Relaxed structures from a DFT study of Rh on Zr's site in ZrO2 (P42/nmc)

They can include metastable forms and reference structures, such as a clean host or a free molecule. Learned potentials proposed many of the starting structures, and made any amorphous part.

A periodic cell (O40RhZr19, charge +2, net moment 3 μB), relaxed in HSE06:
60
Lattice="3.6008 7.2017 -5.2272 3.6008 7.2017 5.2272 7.2017 -3.6008 -5.2272" pbc="T T T"
O 9.964 2.872 -8.114
O 10.003 6.094 -8.02
O 8.03 4.465 -7.595
Zr 9.809 4.454 -6.557
Zr 6.25 4.495 -6.53
O 6.301 6.305 -5.553
O 6.141 2.68 -5.498
O 10.062 2.719 -5.498
O 13.432 9.943 -5.507
O 9.973 6.193 -5.388
O 4.43 4.541 -5.055
O 8.084 0.97 -5.04
O 8.121 4.429 -5.042
O 11.748 8.062 -4.955
O 8.131 8.066 -4.804
Zr 8.063 6.195 -3.952
Zr 4.525 6.258 -3.971
Zr 8.083 9.947 -3.971
Zr 11.704 9.904 -3.975
Zr 8.144 -0.798 -3.948
Zr 8.105 2.7 -3.858
Zr 4.48 2.784 -3.94
Zr 11.634 6.341 -3.805
O 6.301 5.961 -3.042
O 6.306 10.245 -3.041
O 2.697 2.632 -2.917
O 9.921 2.584 -2.918
O 6.287 2.818 -2.919
O 9.844 9.733 -2.885
O 9.803 6.514 -2.793
O 8.001 0.948 -2.375
O 4.431 4.46 -2.428
O 8.207 4.454 -2.378
O 11.78 8.14 -2.368
O 8.177 11.744 -2.427
O 4.6 0.809 -2.235
O 4.888 8.123 -2.042
O 7.712 8.088 -2.035
Zr 2.702 0.9 -1.377
Zr 6.309 4.444 -1.432
Zr 6.299 11.761 -1.431
Zr 2.757 4.505 -1.302
Zr 10.003 8.148 -1.331
Zr 6.338 0.823 -1.167
Zr 9.869 4.579 -1.168
Rh 6.299 8.102 -0.876
O 6.201 6.268 -0.416
O 6.394 9.937 -0.411
O 2.706 2.695 -0.324
O 6.373 2.662 -0.28
O 9.832 6.411 -0.161
O 4.572 4.461 0.172
O 8.054 4.544 0.271
O 0.872 0.936 0.42
O 4.8 8.131 0.471
O 7.795 8.073 0.475
Zr 4.524 6.218 1.286
Zr 8.174 6.264 1.423
O 6.306 6.373 2.308
O 4.405 8.196 2.992

A periodic cell (O40RhZr19, charge +7), relaxed in HSE06:
60
Lattice="3.6008 7.2017 -5.2272 3.6008 7.2017 5.2272 7.2017 -3.6008 -5.2272" pbc="T T T"
O 9.887 2.802 -8.018
O 9.899 6.13 -7.951
O 7.942 4.353 -7.669
Zr 6.228 4.302 -6.596
Zr 9.747 4.436 -6.622
O 6.174 6.223 -5.608
O 10.195 2.754 -5.41
O 13.384 10 -5.407
O 6.317 -0.806 -5.254
O 6.357 2.76 -5.266
O 10.124 6.199 -5.311
O 8.253 4.444 -5.107
O 8.19 0.953 -5.003
O 8.121 7.994 -5.016
O 11.864 8.099 -5.044
O 6.322 6.093 -4.205
Zr 4.238 6.224 -4.06
Zr 8.449 6.16 -3.989
Zr 8.084 9.867 -3.99
Zr 8.149 -0.921 -3.873
Zr 8.165 2.725 -3.885
Zr 11.639 9.953 -3.902
Zr 4.687 2.747 -3.8
Zr 11.733 6.621 -3.692
O 9.908 2.627 -2.756
O 2.824 2.727 -2.793
O 6.436 2.762 -2.688
O 9.715 9.65 -2.677
O 9.924 6.582 -2.629
O 6.427 9.823 -2.615
O 4.648 4.652 -2.474
O 8.144 11.706 -2.528
O 8.1 0.791 -2.43
O 4.67 0.942 -2.433
O 8.116 4.685 -2.42
O 7.463 7.527 -2.39
O 11.838 8.228 -2.35
O 4.713 7.953 -2.245
Zr 6.288 11.832 -1.414
Zr 2.91 0.993 -1.339
Zr 2.871 4.57 -1.276
Rh 6.299 8.119 -1.294
Zr 6.435 0.776 -1.245
Zr 6.359 4.338 -1.249
Zr 9.784 4.651 -1.096
Zr 10.114 8.152 -1.107
O 6.096 6.509 -0.336
O 5.734 9.263 -0.172
O 6.39 2.601 -0.113
O 2.752 2.713 -0.141
O 4.644 4.391 0.128
O 8.056 8.225 0.083
O 7.791 11.522 0.113
O 7.984 4.633 0.215
O 0.82 0.912 0.327
Zr 4.53 6.087 1.342
Zr 8.11 6.46 1.328
O 4.313 8.16 1.669
O 6.33 6.467 2.372
O 4.473 8.221 3.07

A periodic cell (O40RhZr19, charge +7, net moment 4 μB), relaxed in HSE06:
60
Lattice="3.6008 7.2017 -5.2272 3.6008 7.2017 5.2272 7.2017 -3.6008 -5.2272" pbc="T T T"
O 9.864 2.813 -7.977
O 10.009 6.068 -7.916
O 7.982 4.461 -7.669
Zr 6.237 4.319 -6.579
Zr 9.743 4.44 -6.541
O 6.144 6.242 -5.614
O 10.14 2.744 -5.361
O 13.382 9.994 -5.387
O 6.308 2.725 -5.328
O 10.089 6.196 -5.281
O 8.162 0.969 -5.066
O 8.193 4.454 -5.105
O 8.127 7.996 -5.066
O 11.786 8.149 -5.037
O 6.309 6.125 -4.195
Zr 8.153 -0.809 -3.979
Zr 4.236 6.239 -4.031
Zr 8.095 9.83 -4.008
Zr 8.162 2.72 -3.895
Zr 8.428 6.198 -3.933
Zr 11.635 9.956 -3.901
Zr 4.613 -0.869 -3.765
Zr 4.661 2.747 -3.822
Zr 11.772 6.581 -3.734
O 2.827 2.688 -2.784
O 9.865 2.61 -2.722
O 6.412 2.76 -2.725
O 9.783 9.734 -2.743
O 6.409 9.752 -2.69
O 10.008 6.441 -2.617
O 8.097 0.792 -2.455
O 4.61 4.636 -2.457
O 8.1 11.675 -2.463
O 4.699 0.877 -2.444
O 8.101 4.664 -2.417
O 7.871 7.648 -2.354
O 11.805 8.202 -2.384
O 4.855 7.694 -2.121
Zr 2.938 0.988 -1.367
Zr 6.332 4.323 -1.282
Zr 2.828 4.583 -1.28
Rh 6.478 8.244 -1.284
Zr 6.252 11.782 -1.341
Zr 6.448 0.775 -1.223
Zr 9.981 8.122 -1.228
Zr 9.766 4.646 -1.118
O 5.994 6.615 -0.496
O 5.719 9.551 -0.282
O 2.749 2.72 -0.168
O 6.356 2.607 -0.149
O 9.863 6.423 -0.016
O 7.968 8.256 0.102
O 4.645 4.414 0.157
O 7.943 4.645 0.201
O 7.798 11.547 0.15
O 0.778 0.946 0.423
Zr 4.481 6.064 1.414
O 4.343 8.124 1.687
O 6.336 6.419 2.309
O 4.486 8.113 3.113

A periodic cell (O40RhZr19, charge +6, net moment 3 μB), relaxed in HSE06:
60
Lattice="3.6008 7.2017 -5.2272 3.6008 7.2017 5.2272 7.2017 -3.6008 -5.2272" pbc="T T T"
O 9.866 2.813 -7.996
O 9.922 6.129 -7.945
O 7.991 4.425 -7.656
Zr 6.277 4.306 -6.578
Zr 9.792 4.445 -6.581
O 6.182 6.218 -5.623
O 10.173 2.738 -5.386
O 13.387 10.002 -5.384
O 6.336 2.725 -5.322
O 10.088 6.205 -5.304
O 8.235 4.431 -5.091
O 8.164 0.922 -4.997
O 8.123 7.996 -5.034
O 11.786 8.164 -5.004
O 6.312 6.099 -4.205
Zr 4.239 6.272 -4.025
Zr 8.108 9.83 -3.987
Zr 8.161 2.693 -3.894
Zr 8.433 6.181 -3.943
Zr 11.635 9.969 -3.895
Zr 8.178 -0.954 -3.85
Zr 4.648 2.707 -3.84
Zr 11.782 6.585 -3.741
O 2.83 2.703 -2.765
O 9.865 2.565 -2.732
O 6.403 2.752 -2.733
O 9.785 9.692 -2.729
O 6.452 9.831 -2.683
O 9.99 6.481 -2.629
O 8.089 0.76 -2.398
O 4.661 0.906 -2.403
O 8.108 4.648 -2.416
O 4.628 4.685 -2.419
O 7.715 7.583 -2.391
O 8.14 11.691 -2.425
O 4.715 8.027 -2.333
O 11.831 8.192 -2.342
Zr 2.894 0.998 -1.333
Zr 6.342 4.322 -1.281
Zr 2.844 4.566 -1.264
Rh 6.356 8.211 -1.338
Zr 6.261 11.731 -1.323
Zr 6.427 0.779 -1.224
Zr 10.048 8.097 -1.158
Zr 9.778 4.633 -1.122
O 5.981 6.652 -0.487
O 5.726 9.57 -0.268
O 6.363 2.609 -0.154
O 2.775 2.716 -0.151
O 9.886 6.369 -0.03
O 8.039 8.213 0.149
O 4.665 4.411 0.186
O 7.929 4.651 0.209
O 7.791 11.549 0.193
O 0.841 0.926 0.265
Zr 4.481 6.059 1.428
Zr 8.186 6.411 1.403
O 4.311 8.127 1.621
O 6.335 6.43 2.299
O 4.466 8.12 3.042

A periodic cell (O40RhZr19, charge +7, net moment 2 μB), relaxed in DD-RSH-CAM:
60
Lattice="3.6008 7.2017 -5.2272 3.6008 7.2017 5.2272 7.2017 -3.6008 -5.2272" pbc="T T T"
O 9.877 2.825 -8.037
O 9.939 6.11 -7.931
O 7.951 4.386 -7.641
Zr 6.211 4.295 -6.584
Zr 9.713 4.414 -6.573
Zr 10.04 7.954 -6.44
O 6.241 6.208 -5.618
O 10.194 2.738 -5.426
O 13.383 9.984 -5.406
O 6.366 -0.891 -5.273
O 6.337 2.741 -5.324
O 10.098 6.175 -5.312
O 8.247 4.41 -5.07
O 8.143 0.937 -4.986
O 11.814 8.12 -4.998
O 8.111 8.003 -4.882
O 6.327 6.1 -4.202
Zr 4.242 6.203 -4.076
Zr 8.446 6.147 -3.98
Zr 8.139 9.9 -4.032
Zr 8.127 -0.927 -3.949
Zr 8.133 2.693 -3.859
Zr 11.628 9.955 -3.884
Zr 4.605 -0.813 -3.771
Zr 4.647 2.644 -3.85
Zr 11.766 6.595 -3.7
O 2.833 2.708 -2.809
O 6.398 9.803 -2.787
O 9.863 2.593 -2.75
O 6.389 2.745 -2.722
O 9.754 9.667 -2.716
O 9.938 6.547 -2.638
O 8.106 11.674 -2.475
O 8.087 0.771 -2.4
O 4.651 4.732 -2.426
O 8.102 4.663 -2.412
O 4.643 0.877 -2.276
O 4.656 8.041 -2.337
O 11.843 8.196 -2.334
O 7.625 7.601 -2.168
Rh 6.188 8.321 -1.508
Zr 2.859 0.997 -1.288
Zr 6.35 4.3 -1.28
Zr 2.886 4.584 -1.309
Zr 6.263 11.759 -1.35
Zr 9.779 4.608 -1.133
Zr 10.086 8.106 -1.099
O 5.843 6.706 -0.419
O 5.98 9.639 -0.353
O 2.784 2.752 -0.202
O 6.373 2.595 -0.144
O 4.688 4.438 0.149
O 7.933 4.652 0.211
O 7.836 11.549 0.153
O 0.907 0.884 0.256
O 8.239 8.111 0.325
Zr 4.483 6.09 1.404
O 4.287 8.155 1.626
O 6.319 6.429 2.284
O 4.458 8.168 3.035

A periodic cell (O40RhZr19, charge +6, net moment 1 μB), relaxed in DD-RSH-CAM:
60
Lattice="3.6008 7.2017 -5.2272 3.6008 7.2017 5.2272 7.2017 -3.6008 -5.2272" pbc="T T T"
O 9.871 2.799 -8.026
O 9.906 6.105 -7.981
O 7.976 4.36 -7.634
Zr 6.255 4.331 -6.604
Zr 9.759 4.428 -6.602
O 6.192 6.227 -5.579
O 10.164 2.725 -5.412
O 13.399 9.98 -5.423
O 6.345 2.753 -5.343
O 10.089 6.191 -5.327
O 8.252 4.441 -5.073
O 8.131 0.919 -4.983
O 8.113 7.994 -4.996
O 11.827 8.11 -5.002
O 6.313 6.124 -4.169
Zr 4.233 6.243 -4.044
Zr 8.428 6.172 -3.965
Zr 8.066 9.836 -3.972
Zr 8.133 -0.918 -3.866
Zr 8.154 2.685 -3.905
Zr 11.621 9.948 -3.898
Zr 4.669 2.736 -3.829
Zr 11.758 6.585 -3.712
O 9.877 2.567 -2.776
O 2.823 2.7 -2.815
O 9.772 9.699 -2.752
O 6.37 9.872 -2.771
O 6.415 2.782 -2.745
O 9.952 6.537 -2.671
O 8.129 11.691 -2.454
O 8.065 0.787 -2.389
O 4.654 0.908 -2.381
O 4.626 4.662 -2.422
O 8.101 4.699 -2.39
O 7.751 7.769 -2.276
O 11.826 8.18 -2.327
O 4.746 7.931 -2.239
Zr 6.267 11.761 -1.377
Zr 2.899 0.989 -1.335
Zr 6.344 4.339 -1.252
Zr 2.855 4.56 -1.281
Rh 6.324 8.15 -1.307
Zr 6.414 0.775 -1.225
Zr 10.026 8.128 -1.161
Zr 9.769 4.626 -1.108
O 6.144 6.565 -0.344
O 5.871 9.528 -0.323
O 6.386 2.596 -0.173
O 2.774 2.712 -0.205
O 9.852 6.376 -0.085
O 4.659 4.396 0.179
O 7.971 4.602 0.241
O 8.096 8.229 0.218
O 7.801 11.558 0.167
O 0.803 0.925 0.315
Zr 8.108 6.445 1.331
Zr 4.508 6.061 1.384
O 4.334 8.13 1.641
O 6.326 6.396 2.385
O 4.463 8.165 3.053

A periodic cell (O40RhZr19, charge +5, net moment 2 μB), relaxed in DD-RSH-CAM:
60
Lattice="3.6008 7.2017 -5.2272 3.6008 7.2017 5.2272 7.2017 -3.6008 -5.2272" pbc="T T T"
O 9.863 2.799 -8.02
O 7.982 4.344 -7.612
Zr 6.28 4.334 -6.586
Zr 9.79 4.458 -6.606
O 6.178 6.229 -5.581
O 6.351 2.741 -5.354
O 10.171 2.736 -5.415
O 13.419 9.974 -5.416
O 10.068 6.223 -5.336
O 8.25 4.441 -5.058
O 8.146 0.908 -4.977
O 8.12 8.001 -5.046
O 11.779 8.168 -4.998
O 6.31 6.124 -4.174
Zr 4.236 6.278 -4.024
Zr 8.072 9.816 -3.982
Zr 8.159 2.689 -3.913
Zr 8.434 6.193 -3.932
Zr 11.624 9.958 -3.891
Zr 8.128 -0.951 -3.812
Zr 4.674 2.746 -3.822
Zr 11.795 6.581 -3.759
O 6.275 -1.083 -2.779
O 9.868 2.543 -2.774
O 2.832 2.708 -2.785
O 6.421 2.78 -2.755
O 9.768 9.685 -2.763
O 10.013 6.471 -2.669
O 6.416 9.855 -2.725
O 8.071 0.755 -2.371
O 4.648 0.921 -2.426
O 4.623 4.679 -2.4
O 8.111 4.681 -2.377
O 7.77 7.602 -2.368
O 8.144 11.7 -2.421
O 4.722 7.988 -2.27
O 11.822 8.178 -2.332
Zr 2.911 0.995 -1.343
Zr 2.833 4.561 -1.262
Rh 6.387 8.202 -1.31
Zr 6.265 11.719 -1.338
Zr 6.403 0.801 -1.238
Zr 6.343 4.399 -1.236
Zr 10.01 8.102 -1.194
Zr 9.781 4.621 -1.113
O 6.206 6.526 -0.33
O 5.722 9.561 -0.276
O 6.356 2.632 -0.18
O 2.774 2.701 -0.188
O 9.823 6.384 -0.097
O 4.632 4.392 0.202
O 8.059 8.281 0.152
O 7.791 11.557 0.202
O 0.789 0.942 0.302
O 7.988 4.593 0.254
Zr 8.058 6.476 1.261
Zr 4.513 6.055 1.401
O 4.362 8.116 1.636
O 6.343 6.381 2.388
O 4.477 8.113 3.049

A periodic cell (O40RhZr19, charge +4, net moment 3 μB), relaxed in DD-RSH-CAM:
60
Lattice="3.6008 7.2017 -5.2272 3.6008 7.2017 5.2272 7.2017 -3.6008 -5.2272" pbc="T T T"
O 9.86 2.866 -8.068
O 9.978 6.039 -8.031
O 7.947 4.45 -7.622
Zr 9.669 4.456 -6.563
O 6.245 6.286 -5.589
O 6.206 2.678 -5.475
O 10.064 2.738 -5.493
O 13.476 9.902 -5.524
O 9.975 6.2 -5.391
O 8.085 0.996 -5.071
O 4.399 4.474 -5.112
O 8.163 4.462 -5.058
O 11.762 8.048 -5.007
O 8.143 8.068 -4.902
O 6.295 6.225 -4.176
Zr 4.22 6.264 -4.082
Zr 8.056 -0.764 -4.019
Zr 4.583 2.787 -3.962
Zr 8.38 6.249 -3.956
Zr 7.966 9.923 -3.982
Zr 8.085 2.72 -3.908
Zr 11.808 6.299 -3.89
Zr 11.612 9.845 -3.946
O 6.209 10.104 -3.023
O 2.81 2.705 -2.904
O 9.861 2.72 -2.886
O 6.307 2.835 -2.868
O 9.777 9.771 -2.857
O 10.007 6.444 -2.799
O 4.575 4.7 -2.454
O 8.058 11.706 -2.473
O 7.983 0.942 -2.433
O 8.087 4.701 -2.397
O 11.8 8.177 -2.399
O 4.609 0.8 -2.302
O 5.06 7.8 -2.122
O 7.867 7.932 -2.106
Zr 2.759 0.999 -1.43
Zr 9.999 8.111 -1.355
Zr 9.751 11.567 -1.403
Zr 6.224 11.689 -1.442
Zr 6.336 4.353 -1.289
Zr 2.809 4.58 -1.342
Zr 6.326 0.811 -1.226
Zr 9.892 4.574 -1.23
Rh 6.442 8.04 -0.878
O 6.45 6.222 -0.395
O 6.291 9.864 -0.416
O 2.724 2.736 -0.345
O 6.375 2.626 -0.245
O 9.825 6.397 -0.197
O 4.576 4.474 0.177
O 8.109 4.453 0.258
O 0.782 0.956 0.388
O 4.856 8.067 0.406
O 7.878 8.107 0.43
Zr 4.472 6.254 1.323
Zr 8.109 6.218 1.361
O 6.276 6.324 2.351
O 4.486 8.19 2.958

A periodic cell (O40RhZr19, charge +3, net moment 2 μB), relaxed in DD-RSH-CAM:
60
Lattice="3.6008 7.2017 -5.2272 3.6008 7.2017 5.2272 7.2017 -3.6008 -5.2272" pbc="T T T"
O 9.997 2.908 -8.07
O 9.986 6.051 -8.052
O 8 4.487 -7.608
Zr 9.626 4.501 -6.447
O 6.17 6.247 -5.66
O 6.328 2.815 -5.529
O 13.471 9.91 -5.469
O 9.903 2.671 -5.412
O 9.866 6.326 -5.393
O 4.391 4.456 -5.079
O 8.011 0.974 -4.978
O 7.987 8.098 -4.979
O 8.145 4.545 -4.94
O 11.866 8.031 -4.94
Zr 4.48 6.229 -4.087
Zr 8.043 -0.803 -4.047
Zr 4.514 2.653 -4.036
Zr 8.102 9.853 -3.954
Zr 8.03 2.744 -3.948
Zr 8.149 6.362 -3.883
Zr 11.74 9.932 -3.894
Zr 11.7 6.37 -3.785
O 6.212 6.744 -3.055
O 2.762 2.666 -2.91
O 6.187 9.589 -2.946
O 9.896 9.918 -2.937
O 6.29 2.719 -2.827
O 9.755 2.716 -2.79
O 9.926 6.392 -2.814
O 4.575 4.61 -2.454
O 7.919 11.625 -2.478
O 8.069 0.769 -2.369
O 8.02 4.673 -2.36
O 8.188 8.189 -2.369
O 11.804 8.163 -2.361
O 4.489 0.695 -2.301
Rh 6.396 8.14 -1.651
Zr 9.75 11.688 -1.465
Zr 2.822 4.575 -1.373
Zr 6.278 0.788 -1.33
Zr 2.679 0.936 -1.272
Zr 6.301 4.287 -1.304
Zr 9.856 4.504 -1.303
Zr 9.952 8.136 -1.245
Zr 6.204 11.64 -1.238
O 4.54 8.133 -1.038
O 6.643 6.652 -0.583
O 6.55 9.676 -0.416
O 6.335 2.555 -0.265
O 2.717 2.815 -0.292
O 9.972 6.251 -0.262
O 8.001 4.503 0.232
O 4.676 4.552 0.166
O 0.931 0.917 0.324
O 4.51 8.082 0.369
O 8.55 8.078 0.429
Zr 8.165 6.289 1.344
Zr 4.303 6.185 1.413
O 6.219 6.191 2.079
O 4.46 8.076 2.87

A periodic cell (O40RhZr19, charge +2, net moment 1 μB), relaxed in DD-RSH-CAM:
60
Lattice="3.6008 7.2017 -5.2272 3.6008 7.2017 5.2272 7.2017 -3.6008 -5.2272" pbc="T T T"
O 9.98 2.927 -8.114
O 7.96 4.455 -7.631
Zr 6.158 4.495 -6.64
Zr 9.611 4.536 -6.502
O 6.363 2.791 -5.55
O 6.207 6.247 -5.585
O 9.889 2.698 -5.47
O 9.831 6.362 -5.483
O 13.531 9.864 -5.514
O 4.425 4.418 -5.054
O 8.042 0.96 -4.995
O 8.141 4.555 -4.975
O 11.834 8.055 -4.968
O 7.994 8.123 -4.95
Zr 4.474 6.198 -4.066
Zr 8.022 -0.819 -4.036
Zr 4.524 2.622 -3.987
Zr 8.044 2.743 -3.96
Zr 8.081 9.889 -3.953
Zr 8.148 6.356 -3.911
Zr 11.721 9.928 -3.921
Zr 11.731 6.404 -3.803
O 6.221 6.581 -2.956
O 6.352 -1.168 -2.893
O 2.753 2.688 -2.892
O 6.301 2.726 -2.881
O 9.809 2.731 -2.864
O 9.929 6.438 -2.893
O 6.183 9.661 -2.885
O 9.872 9.849 -2.95
O 8.063 0.803 -2.376
O 4.546 4.614 -2.412
O 8.07 4.635 -2.39
O 11.812 8.167 -2.379
O 7.954 11.629 -2.449
O 4.481 0.772 -2.314
O 8.136 8.123 -2.298
Rh 6.389 8.075 -1.61
Zr 2.674 0.922 -1.265
Zr 6.275 0.907 -1.335
Zr 6.324 4.542 -1.294
Zr 9.86 4.453 -1.314
Zr 2.794 4.561 -1.341
Zr 9.958 8.119 -1.264
Zr 6.221 11.541 -1.265
O 4.557 8.092 -1.036
O 6.59 6.477 -0.431
O 6.324 2.671 -0.298
O 2.709 2.79 -0.285
O 10.043 6.236 -0.339
O 6.493 9.674 -0.346
O 4.606 4.542 0.212
O 8.098 4.485 0.223
O 0.976 0.891 0.382
O 4.449 8.115 0.361
O 8.566 8.066 0.421
Zr 8.057 6.303 1.266
Zr 4.363 6.213 1.375
O 6.212 6.228 2.227
O 4.472 8.113 2.888

A periodic cell (O40RhZr19, charge +1, net moment 2 μB), relaxed in DD-RSH-CAM:
60
Lattice="3.6008 7.2017 -5.2272 3.6008 7.2017 5.2272 7.2017 -3.6008 -5.2272" pbc="T T T"
O 9.944 2.811 -8.098
O 8.097 4.496 -7.54
Zr 6.327 4.487 -6.509
Zr 9.988 4.483 -6.536
O 6.295 6.309 -5.576
O 6.211 2.699 -5.483
O 9.994 2.703 -5.483
O 13.452 9.951 -5.495
O 9.968 6.246 -5.426
O 8.083 0.936 -4.956
O 4.403 4.514 -4.978
O 8.12 4.466 -4.956
O 8.113 8.075 -4.857
O 11.765 8.074 -4.909
Zr 8.171 -0.843 -3.914
Zr 8.103 2.701 -3.877
Zr 4.497 2.765 -3.907
Zr 8.035 6.243 -3.913
Zr 4.511 6.292 -3.943
Zr 8.094 9.913 -3.942
Zr 11.704 9.903 -3.922
Zr 11.61 6.335 -3.829
O 6.271 5.903 -3.058
O 6.334 10.302 -3.058
O 2.675 2.594 -2.983
O 9.919 2.611 -2.9
O 6.288 2.791 -2.901
O 9.862 9.793 -2.871
O 6.399 -1.052 -2.824
O 9.807 6.455 -2.824
O 4.591 0.852 -2.275
O 8.032 0.962 -2.312
O 4.404 4.4 -2.345
O 8.176 4.442 -2.314
O 11.71 8.107 -2.313
O 8.202 11.804 -2.346
O 4.793 8.098 -2.16
O 7.812 8.107 -2.156
Zr 2.702 0.9 -1.389
Zr 6.282 4.423 -1.408
Zr 6.325 11.783 -1.408
Zr 2.678 4.515 -1.282
Zr 9.822 8.121 -1.308
Zr 6.331 0.853 -1.2
Zr 9.877 4.549 -1.201
Rh 6.302 8.102 -0.913
O 6.255 6.313 -0.476
O 6.345 9.89 -0.476
O 2.71 2.693 -0.349
O 6.354 2.653 -0.267
O 9.838 6.358 -0.198
O 4.597 4.488 0.249
O 8.039 4.53 0.317
O 0.889 0.927 0.369
O 4.658 8.115 0.353
O 7.941 8.089 0.355
Zr 4.509 6.238 1.32
Zr 8.198 6.269 1.398
O 6.331 6.41 2.244
O 4.415 8.152 2.953

A periodic cell (O40RhZr19, net moment 1 μB), relaxed in DD-RSH-CAM:
60
Lattice="3.6008 7.2017 -5.2272 3.6008 7.2017 5.2272 7.2017 -3.6008 -5.2272" pbc="T T T"
O 9.941 2.804 -8.117
O 8.102 4.503 -7.529
Zr 10.021 4.501 -6.58
Zr 6.339 4.502 -6.488
O 6.299 6.337 -5.556
O 6.228 2.684 -5.509
O 9.977 2.736 -5.508
O 9.976 6.257 -5.486
O 13.484 9.921 -5.511
O 4.472 4.534 -4.954
O 8.125 0.933 -4.928
O 8.078 4.487 -4.928
O 8.136 8.085 -4.885
O 11.704 8.116 -4.9
Zr 8.162 -0.852 -3.904
Zr 8.105 2.71 -3.882
Zr 4.485 2.771 -3.923
Zr 4.525 6.32 -3.926
Zr 8.047 6.27 -3.904
Zr 11.661 6.343 -3.891
Zr 8.084 9.902 -3.926
Zr 11.706 9.911 -3.9
O 6.283 5.968 -3.019
O 6.325 10.255 -3.019
O 6.364 -1.012 -2.879
O 2.678 2.627 -2.945
O 9.924 2.633 -2.915
O 6.285 2.787 -2.916
O 9.845 6.431 -2.879
O 9.869 9.816 -2.89
O 4.565 0.88 -2.303
O 8.043 0.964 -2.297
O 4.412 4.427 -2.327
O 8.167 4.457 -2.298
O 11.71 8.118 -2.302
O 8.198 11.794 -2.328
O 4.748 8.107 -2.22
O 7.861 8.115 -2.217
Zr 2.705 0.91 -1.384
Zr 6.276 4.481 -1.387
Zr 9.793 8.121 -1.352
Zr 6.334 11.741 -1.387
Zr 2.67 4.519 -1.26
Zr 6.313 0.893 -1.225
Zr 9.897 4.525 -1.225
Rh 6.305 8.111 -0.935
O 6.293 6.269 -0.356
O 6.312 9.953 -0.357
O 2.706 2.683 -0.329
O 6.324 2.699 -0.284
O 9.832 6.363 -0.259
O 0.867 0.935 0.341
O 4.531 4.487 0.273
O 8.102 4.505 0.327
O 4.659 8.111 0.308
O 7.944 8.11 0.31
Zr 4.522 6.249 1.304
Zr 8.149 6.278 1.336
O 6.329 6.393 2.282
O 4.444 8.14 2.924

A periodic cell (O40RhZr19, charge -1), relaxed in DD-RSH-CAM:
60
Lattice="3.6008 7.2017 -5.2272 3.6008 7.2017 5.2272 7.2017 -3.6008 -5.2272" pbc="T T T"
O 9.929 2.771 -8.127
O 8.114 4.511 -7.527
Zr 10.049 4.509 -6.604
Zr 6.348 4.506 -6.48
O 6.311 6.355 -5.562
O 6.239 2.67 -5.531
O 9.966 2.748 -5.531
O 9.979 6.255 -5.512
O 13.51 9.899 -5.521
O 4.547 4.547 -4.958
O 8.164 0.926 -4.913
O 8.04 4.492 -4.913
O 8.153 8.084 -4.893
O 11.627 8.137 -4.888
Zr 8.163 -0.866 -3.9
Zr 8.107 2.709 -3.891
Zr 4.476 2.78 -3.945
Zr 4.523 6.335 -3.92
Zr 8.048 6.283 -3.9
Zr 11.674 6.346 -3.914
Zr 8.086 9.885 -3.921
Zr 11.705 9.912 -3.893
O 6.282 5.971 -3.034
O 6.326 10.249 -3.033
O 6.354 -0.973 -2.9
O 2.677 2.639 -2.949
O 6.277 2.746 -2.942
O 9.934 2.674 -2.94
O 9.856 6.391 -2.9
O 9.881 9.848 -2.899
O 4.552 0.878 -2.295
O 8.056 0.982 -2.292
O 4.404 4.423 -2.339
O 8.154 4.441 -2.294
O 11.699 8.109 -2.3
O 8.205 11.797 -2.34
O 4.695 8.101 -2.248
O 7.914 8.118 -2.246
Zr 2.706 0.908 -1.397
Zr 6.259 4.483 -1.403
Zr 9.764 8.112 -1.378
Zr 6.351 11.737 -1.404
Zr 2.663 4.512 -1.251
Zr 6.312 0.905 -1.238
Zr 9.898 4.511 -1.239
Rh 6.303 8.111 -0.874
O 6.299 6.169 -0.355
O 6.301 10.053 -0.353
O 2.692 2.661 -0.334
O 6.294 2.72 -0.295
O 9.827 6.364 -0.284
O 0.848 0.934 0.334
O 4.454 4.471 0.271
O 8.175 4.484 0.336
O 4.659 8.107 0.331
O 7.943 8.113 0.333
Zr 4.533 6.237 1.281
Zr 8.137 6.274 1.316
O 6.33 6.381 2.277
O 4.458 8.142 2.934

A periodic cell (O40RhZr19, charge -2, net moment 1 μB), relaxed in DD-RSH-CAM:
60
Lattice="3.6008 7.2017 -5.2272 3.6008 7.2017 5.2272 7.2017 -3.6008 -5.2272" pbc="T T T"
O 9.896 2.648 -8.14
O 8.154 4.548 -7.533
Zr 10.015 4.519 -6.577
Zr 6.371 4.515 -6.482
O 6.369 2.682 -5.559
O 9.83 2.734 -5.56
O 9.919 6.308 -5.553
O 6.32 6.36 -5.536
O 13.538 9.869 -5.531
O 8.124 8.112 -4.972
O 8.173 0.886 -4.892
O 4.613 4.515 -4.919
O 8.031 4.53 -4.895
O 11.562 8.144 -4.885
Zr 8.154 -0.928 -3.904
Zr 8.107 2.709 -3.93
Zr 4.464 2.76 -3.901
Zr 4.513 6.343 -3.907
Zr 8.061 6.348 -3.908
Zr 11.67 6.339 -3.925
Zr 8.099 9.876 -3.911
Zr 11.707 9.912 -3.902
O 6.292 6.032 -3.003
O 6.322 10.188 -3
O 6.335 -0.835 -2.922
O 2.658 2.683 -2.912
O 6.278 2.727 -2.948
O 9.933 2.692 -2.947
O 9.877 6.248 -2.921
O 9.915 9.978 -2.912
O 4.493 8.092 -2.413
O 8.129 8.126 -2.429
O 4.506 0.938 -2.324
O 8.082 1.016 -2.273
O 4.428 4.424 -2.3
O 8.131 4.401 -2.276
O 11.658 8.072 -2.303
O 8.184 11.802 -2.3
Zr 2.708 0.908 -1.357
Zr 6.272 4.499 -1.397
Zr 9.797 8.1 -1.352
Zr 6.343 11.723 -1.397
Zr 6.298 0.934 -1.294
Zr 2.64 4.502 -1.253
Zr 9.914 4.484 -1.294
Rh 6.299 8.111 -0.7
O 2.681 2.657 -0.308
O 6.262 2.751 -0.305
O 6.328 6.147 -0.26
O 9.879 6.312 -0.325
O 6.267 10.075 -0.258
O 0.873 0.906 0.265
O 4.384 4.504 0.311
O 8.233 4.478 0.336
O 4.411 8.093 0.332
O 8.18 8.129 0.325
Zr 4.548 6.258 1.327
Zr 8.144 6.282 1.3
O 6.353 6.339 2.314
O 4.506 8.081 2.91
